Relaxed structures: ScSF

Superlattices of ScSF and ScSeF were built with (100) interfaces. Each has n planes of S and then n of Se, and n was varied. Each stands free: its atoms and lattice relaxed, so the two kinds of layer share one in-plane lattice. The two pure crystals are given unstrained, in the same structure.

Sc2SeSF2 (P4mm), 1 + 1 superlattice, relaxed in PBEsol:
{"group": "P4mm", "cell": {"a": 3.554, "c": 6.676}, "sites": [["F", "2c", 0, 0.5, 0.0019], ["S", "1b", 0.5, 0.5, 0.3601], ["Sc", "1a", 0, 0, 0.2193], ["Sc", "1b", 0.5, 0.5, 0.7849], ["Se", "1a", 0, 0, 0.6319]]}

Sc2SeSF2 (P4mm), 1 + 1 superlattice, relaxed in r2SCAN:
{"group": "P4mm", "cell": {"a": 3.582, "c": 6.772}, "sites": [["F", "2c", 0, 0.5, 0.0012], ["S", "1b", 0.5, 0.5, 0.3539], ["Sc", "1a", 0, 0, 0.2198], ["Sc", "1b", 0.5, 0.5, 0.7881], ["Se", "1a", 0, 0, 0.6358]]}

Sc2SeSF2 (P21/m), 2 + 2 superlattice, relaxed in PBEsol:
{"group": "P2_1/m", "cell": {"a": 6.655, "b": 3.552, "c": 7.136, "beta": 90.02}, "sites": [["F", "2e", 0.0011, 0.25, 0.3769], ["F", "2e", 0.0022, 0.75, 0.1267], ["S", "2e", 0.362, 0.75, 0.3764], ["Sc", "2e", 0.2136, 0.25, 0.1317], ["Sc", "2e", 0.2231, 0.25, 0.6167], ["Se", "2e", 0.3666, 0.75, 0.873]]}

Sc2SeSF2 (P21/m), 2 + 2 superlattice, relaxed in r2SCAN:
{"group": "P2_1/m", "cell": {"a": 6.727, "b": 3.584, "c": 7.201, "beta": 90.02}, "sites": [["F", "2e", 0.0014, 0.25, 0.3768], ["F", "2e", 0.0027, 0.75, 0.1266], ["S", "2e", 0.3572, 0.75, 0.3769], ["Sc", "2e", 0.2136, 0.25, 0.1315], ["Sc", "2e", 0.2218, 0.25, 0.6169], ["Se", "2e", 0.3629, 0.75, 0.8726]]}

Sc2SeSF2 (Pmm2), 3 + 3 superlattice, relaxed in PBEsol:
{"group": "Pmm2", "cell": {"a": 3.554, "b": 10.699, "c": 6.654}, "sites": [["F", "1a", 0, 0, 0.9977], ["F", "1d", 0.5, 0.5, 0.998], ["F", "2g", 0, 0.3368, 0.0018], ["F", "2h", 0.5, 0.1701, 0.0023], ["S", "1b", 0, 0.5, 0.6363], ["S", "2h", 0.5, 0.3372, 0.3623], ["Sc", "1b", 0, 0.5, 0.2267], ["Sc", "1c", 0.5, 0, 0.7895], ["Sc", "2g", 0, 0.1739, 0.2151], ["Sc", "2h", 0.5, 0.3403, 0.7787], ["Se", "1c", 0.5, 0, 0.3645], ["Se", "2g", 0, 0.1704, 0.6335]]}

Sc2SeSF2 (Pmm2), 3 + 3 superlattice, relaxed in r2SCAN:
{"group": "Pmm2", "cell": {"a": 3.586, "b": 10.794, "c": 6.725}, "sites": [["F", "1a", 0, 0, 0.9968], ["F", "1d", 0.5, 0.5, 0.9972], ["F", "2g", 0, 0.3367, 0.002], ["F", "2h", 0.5, 0.1699, 0.0024], ["S", "1b", 0, 0.5, 0.6407], ["S", "2h", 0.5, 0.3374, 0.3576], ["Sc", "1b", 0, 0.5, 0.2259], ["Sc", "1c", 0.5, 0, 0.7898], ["Sc", "2g", 0, 0.1738, 0.2152], ["Sc", "2h", 0.5, 0.3401, 0.7802], ["Se", "1c", 0.5, 0, 0.3606], ["Se", "2g", 0, 0.1706, 0.6372]]}

Sc2SeSF2 (P21/m), 4 + 4 superlattice, relaxed in HSE06:
{"group": "P2_1/m", "cell": {"a": 6.71, "b": 3.583, "c": 14.375, "beta": 90.04}, "sites": [["F", "2e", 0.0027, 0.25, 0.1833], ["F", "2e", 0.0035, 0.75, 0.5637], ["F", "2e", 0.0036, 0.75, 0.3086], ["F", "2e", 0.0043, 0.25, 0.9392], ["S", "2e", 0.3593, 0.75, 0.1825], ["S", "2e", 0.3612, 0.75, 0.9397], ["Sc", "2e", 0.213, 0.25, 0.5636], ["Sc", "2e", 0.2167, 0.25, 0.3051], ["Sc", "2e", 0.2222, 0.25, 0.8201], ["Sc", "2e", 0.2261, 0.25, 0.0615], ["Se", "2e", 0.3629, 0.75, 0.4353], ["Se", "2e", 0.3638, 0.75, 0.6925]]}

Sc2SeSF2 (P21/m), 4 + 4 superlattice, relaxed in PBEsol:
{"group": "P2_1/m", "cell": {"a": 6.653, "b": 3.555, "c": 14.26, "beta": 90.02}, "sites": [["F", "2e", 0.0017, 0.25, 0.1831], ["F", "2e", 0.0022, 0.75, 0.564], ["F", "2e", 0.0022, 0.75, 0.3084], ["F", "2e", 0.0028, 0.25, 0.9393], ["S", "2e", 0.362, 0.75, 0.1829], ["S", "2e", 0.3641, 0.75, 0.9397], ["Sc", "2e", 0.2119, 0.25, 0.5638], ["Sc", "2e", 0.2149, 0.25, 0.3052], ["Sc", "2e", 0.2217, 0.25, 0.82], ["Sc", "2e", 0.2249, 0.25, 0.0615], ["Se", "2e", 0.3649, 0.75, 0.4354], ["Se", "2e", 0.3664, 0.75, 0.6922]]}

Sc2SeSF2 (P21/m), 4 + 4 superlattice, relaxed in r2SCAN:
{"group": "P2_1/m", "cell": {"a": 6.723, "b": 3.587, "c": 14.392, "beta": 90.03}, "sites": [["F", "2e", 0.0018, 0.25, 0.1832], ["F", "2e", 0.0026, 0.75, 0.3084], ["F", "2e", 0.003, 0.75, 0.5639], ["F", "2e", 0.0033, 0.25, 0.9393], ["S", "2e", 0.3573, 0.75, 0.1826], ["S", "2e", 0.3597, 0.75, 0.9396], ["Sc", "2e", 0.2116, 0.25, 0.5637], ["Sc", "2e", 0.2151, 0.25, 0.3053], ["Sc", "2e", 0.2202, 0.25, 0.8199], ["Sc", "2e", 0.224, 0.25, 0.0615], ["Se", "2e", 0.361, 0.75, 0.4354], ["Se", "2e", 0.3627, 0.75, 0.6924]]}

ScSeF (P4/nmm), relaxed in HSE06:
{"group": "P4/nmm", "origin": 2, "cell": {"a": 3.636, "c": 6.859}, "sites": [["F", "2a", 0.25, 0.75, 0], ["Sc", "2c", 0.25, 0.25, 0.7872], ["Se", "2c", 0.25, 0.25, 0.3614]]}

ScSeF (P4/nmm), relaxed in PBEsol:
{"group": "P4/nmm", "origin": 2, "cell": {"a": 3.611, "c": 6.782}, "sites": [["F", "2a", 0.25, 0.75, 0], ["Sc", "2c", 0.25, 0.25, 0.7879], ["Se", "2c", 0.25, 0.25, 0.3643]]}

ScSeF (P4/nmm), relaxed in r2SCAN:
{"group": "P4/nmm", "origin": 2, "cell": {"a": 3.637, "c": 6.885}, "sites": [["F", "2a", 0.25, 0.75, 0], ["Sc", "2c", 0.25, 0.25, 0.7893], ["Se", "2c", 0.25, 0.25, 0.3592]]}
